Relaxed structures: RbLiTeCl6

One point defect at a time was put into RbLiTeCl6: Cl vacancy; Cl interstitial; Cu interstitial. The perfect cell has 27 atoms. Its lattice was held, and the atoms relaxed.

RbLiTeCl6 (P312), relaxed in PBEsol:
{"group": "P312", "cell": {"a": 6.597, "c": 7.294}, "sites": [["Cl", "6l", 0.369, 0.0001, 0.7001], ["Li", "1d", "1/3", "2/3", 0.5], ["Rb", "1a", 0, 0, 0], ["Te", "1f", "2/3", "1/3", 0.5]]}

RbLiTeCl6 (P312), relaxed in r2SCAN+D4:
{"group": "P312", "cell": {"a": 6.611, "c": 7.267}, "sites": [["Cl", "6l", 0.3686, 0.0006, 0.7017], ["Li", "1d", "1/3", "2/3", 0.5], ["Rb", "1a", 0, 0, 0], ["Te", "1f", "2/3", "1/3", 0.5]]}

A neutral Cl vacancy in RbLiTeCl6 (P312), 27-atom cell, spin-polarized, relaxed in r2SCAN:
26
Lattice="6.6448 0 7.3583 -3.3224 5.7545 7.3583 -3.3224 -5.7545 7.3583" pbc="T T T"
Cl -1.305 -2.103 5.109
Cl -1.277 2.086 5.214
Rb 0.049 -0.186 7.378
Cl 1.485 -2.292 9.282
Cl 1.312 2.058 9.435
Cl -2.176 -3.622 9.625
Cl 4.325 0.059 9.612
Cl -2.15 3.672 9.579
Cl -2.299 0.061 9.693
Li 0.102 3.596 10.823
Li 3.186 -1.95 10.937
Te 3.354 1.92 11.033
Te -0.12 -3.876 11.112
Li -3.312 -1.869 11.077
Te -3.297 1.966 11.082
Cl 2.337 0.028 12.412
Cl 2.004 -3.664 12.51
Cl 2.082 3.661 12.453
Cl -1.253 -2.12 12.571
Cl -4.096 0.049 12.601
Cl -1.213 2.446 12.593
Rb -6.594 0.041 14.675
Rb -0.2 0.139 14.744
Cl 1.22 -2.04 16.993
Cl -2.589 -0.074 17.029
Cl 1.328 2.013 16.966

A neutral Cl vacancy in RbLiTeCl6 (P312), 27-atom cell, spin-polarized, relaxed in PBEsol:
26
Lattice="6.5971 0 7.2937 -3.2986 5.7133 7.2937 -3.2986 -5.7133 7.2937" pbc="T T T"
Cl -1.287 -2.066 5.066
Cl -1.267 2.08 5.186
Rb -3.261 -5.668 7.249
Rb 0.007 -0.186 7.36
Cl 1.515 -2.301 9.14
Cl 1.316 2.066 9.327
Cl -2.182 -3.591 9.545
Cl 4.291 0.049 9.511
Cl -2.108 3.625 9.479
Cl -2.301 0.027 9.629
Li 0.094 3.574 10.725
Li 3.192 -1.934 10.816
Te 3.328 1.906 10.933
Te -0.099 -3.805 10.985
Li -3.301 -1.871 11.017
Te -3.27 1.95 10.995
Cl 2.314 0.006 12.286
Cl 2.044 3.624 12.345
Cl 2.011 -3.605 12.386
Cl -1.265 -2.12 12.492
Cl -4.056 0.053 12.525
Cl -1.197 2.413 12.482
Rb -0.196 0.134 14.626
Cl 1.304 2.015 16.814
Cl 1.223 -2.017 16.854
Cl -2.583 -0.07 16.868

A neutral Cl vacancy in RbLiTeCl6 (P312), 27-atom cell, spin-polarized, relaxed in r2SCAN+D4:
26
Lattice="6.6114 0 7.2675 -3.3057 5.7257 7.2675 -3.3057 -5.7257 7.2675" pbc="T T T"
Cl -1.337 -2.108 5.067
Cl -1.27 2.077 5.166
Rb 0.124 -0.191 7.23
Cl 1.477 -2.296 9.163
Cl 1.289 2.05 9.305
Cl -2.172 -3.596 9.484
Cl 4.293 0.046 9.473
Cl -2.137 3.675 9.459
Cl -2.242 0.071 9.567
Li 0.097 3.59 10.698
Li 3.168 -1.946 10.814
Li -3.292 -1.857 10.931
Te 3.332 1.911 10.894
Te -3.276 1.959 10.948
Te -0.129 -3.871 10.982
Cl 2.312 0.023 12.273
Cl 2.064 3.649 12.316
Cl 1.985 -3.647 12.384
Cl -1.272 -2.14 12.458
Cl -4.061 0.033 12.46
Cl -1.221 2.496 12.488
Rb -6.556 0.039 14.49
Rb -0.202 0.14 14.543
Cl 1.332 1.995 16.73
Cl 1.216 -2.022 16.76
Cl -2.572 -0.081 16.796

A neutral Cl interstitial in RbLiTeCl6 (P312), 27-atom cell, spin-polarized, relaxed in r2SCAN (doubtful: the result may have an error that comes from the set-up or the analysis):
28
Lattice="6.6448 0 7.3583 -3.3224 5.7545 7.3583 -3.3224 -5.7545 7.3583" pbc="T T T"
Cl -0.956 1.91 4.679
Cl -1.255 -2.206 5.142
Cl 2.575 0.095 5.134
Rb 0.028 0.019 7.224
Cl -1.464 2.994 7.229
Cl -1.95 -3.569 9.316
Cl 4.111 0.012 9.319
Cl 1.294 -2.125 9.43
Cl -2.386 0.097 9.463
Cl 1.244 2.125 9.484
Cl -2.15 3.972 9.773
Li -3.208 -1.921 10.76
Te 3.344 1.921 10.815
Te 0.074 -3.793 10.905
Li 3.358 -1.897 10.91
Te -3.311 1.933 10.998
Li 0.055 3.936 11.047
Cl -1.142 -2.029 12.296
Cl -4.18 0.012 12.329
Cl 2.502 0.048 12.329
Cl 2.217 3.645 12.345
Cl 2.125 -3.57 12.385
Cl -1.222 2.14 12.477
Rb 0.064 0.036 14.585
Cl 1.245 -2.134 16.687
Cl 1.287 2.139 16.849
Cl -2.329 0.027 16.871
Rb 0.029 0.018 21.945

A neutral Cl interstitial in RbLiTeCl6 (P312), 27-atom cell, spin-polarized, relaxed in r2SCAN+D4 (doubtful: the result may have an error that comes from the set-up or the analysis):
28
Lattice="6.6114 0 7.2675 -3.3057 5.7257 7.2675 -3.3057 -5.7257 7.2675" pbc="T T T"
Cl -0.927 1.874 4.606
Cl -1.266 -2.203 5.103
Cl 2.584 0.091 5.114
Rb 0.031 0.009 7.135
Cl -1.446 2.984 7.139
Cl -1.934 -3.534 9.161
Cl 4.07 0.004 9.173
Cl 1.297 -2.121 9.295
Cl -2.374 0.095 9.324
Cl 1.222 2.116 9.364
Cl -2.146 3.987 9.669
Li -3.194 -1.912 10.612
Te 3.327 1.907 10.679
Te 0.073 -3.775 10.771
Li 3.343 -1.887 10.772
Te -3.296 1.927 10.863
Li 0.054 3.915 10.929
Cl 2.116 -3.541 12.249
Cl -1.146 -2.01 12.154
Cl -4.167 0 12.18
Cl 2.497 0.037 12.196
Cl 2.202 3.622 12.22
Cl -1.218 2.142 12.353
Rb 0.065 0.037 14.405
Cl 1.247 -2.127 16.456
Cl 1.28 2.143 16.615
Cl -2.313 0.013 16.656
Rb 0.022 0.024 21.675

A neutral Cu interstitial in RbLiTeCl6 (P312), 27-atom cell, relaxed in r2SCAN (doubtful: the cell, or its vacuum, may be too small for this result):
28
Lattice="6.6448 0 7.3583 -3.3224 5.7545 7.3583 -3.3224 -5.7545 7.3583" pbc="T T T"
Cl 2.208 0.106 5.076
Cl -1.312 2.318 5.058
Cl -1.214 -2.036 5.201
Rb -0.188 0.224 7.341
Rb 6.515 -0.115 7.492
Cl -2.102 -3.538 9.619
Cl 4.031 0.098 9.642
Cl 1.055 2.187 9.608
Cl -2.161 3.666 9.606
Cl 1.106 -2.013 9.661
Cl -2.422 0.078 9.701
Te -0.127 -3.767 11.04
Te 3.153 2.063 11.039
Li -3.443 -1.764 11.055
Li 3.306 -1.721 11.123
Te -3.384 1.999 11.096
Li -0.081 3.903 11.055
Cl 2.233 -3.81 12.528
Cl -4.32 0.096 12.538
Cl 1.963 3.845 12.468
Cl -1.228 -2.06 12.57
Cl -1.316 2.247 12.558
Cl 2.496 -0.334 13.064
Cu 2.064 -2.259 14.104
Rb -0.203 0.309 14.799
Cl 1.497 -2.086 16.162
Cl -2.665 0.105 16.874
Cl 1.186 2.26 16.97

A neutral Cu interstitial in RbLiTeCl6 (P312), 27-atom cell, relaxed in PBEsol (doubtful: the cell, or its vacuum, may be too small for this result):
28
Lattice="6.5971 0 7.2937 -3.2986 5.7133 7.2937 -3.2986 -5.7133 7.2937" pbc="T T T"
Cl -1.283 2.297 5.007
Cl 2.219 0.087 5.057
Cl -1.236 -2.018 5.164
Rb -0.176 0.216 7.277
Rb 6.467 -0.098 7.433
Cl -2.11 -3.493 9.525
Cl 3.992 0.067 9.541
Cl 1.036 2.158 9.54
Cl -2.132 3.649 9.518
Cl 1.119 -1.999 9.585
Cl -2.421 0.08 9.598
Te 3.151 2.031 10.933
Te -0.123 -3.74 10.951
Li -3.386 -1.757 10.954
Li 3.272 -1.722 11.035
Te -3.362 1.99 11.001
Li -0.074 3.876 10.97
Cl 2.196 -3.776 12.41
Cl -4.292 0.085 12.422
Cl 1.979 3.819 12.35
Cl -1.232 -2.041 12.471
Cl -1.306 2.251 12.47
Cl 2.476 -0.301 12.932
Cu 2.027 -2.216 13.956
Rb -0.191 0.308 14.677
Cl 1.459 -2.102 16.009
Cl -2.644 0.093 16.728
Cl 1.171 2.258 16.821

A neutral Cu interstitial in RbLiTeCl6 (P312), 27-atom cell, relaxed in r2SCAN+D4 (doubtful: the cell, or its vacuum, may be too small for this result):
28
Lattice="6.6114 0 7.2675 -3.3057 5.7257 7.2675 -3.3057 -5.7257 7.2675" pbc="T T T"
Cl 2.198 0.098 5.025
Cl -1.305 2.302 5.032
Cl -1.213 -2.014 5.136
Rb -0.173 0.209 7.258
Rb 6.494 -0.11 7.407
Cl -2.103 -3.515 9.486
Cl 1.106 -1.99 9.525
Cl 4.01 0.107 9.502
Cl 1.057 2.199 9.463
Cl -2.133 3.631 9.459
Cl -2.397 0.062 9.575
Te -0.128 -3.745 10.904
Li -3.456 -1.765 10.903
Te 3.133 2.057 10.917
Li -0.083 3.888 10.916
Li 3.288 -1.713 10.971
Te -3.368 1.984 10.952
Cl 1.931 3.822 12.349
Cl 2.241 -3.797 12.366
Cl -1.23 -2.054 12.443
Cl -4.307 0.086 12.396
Cl -1.312 2.245 12.42
Cl 2.488 -0.326 12.912
Cu 2.072 -2.253 13.948
Rb -0.207 0.293 14.613
Cl 1.49 -2.067 15.998
Cl -2.664 0.101 16.641
Cl 1.182 2.263 16.721
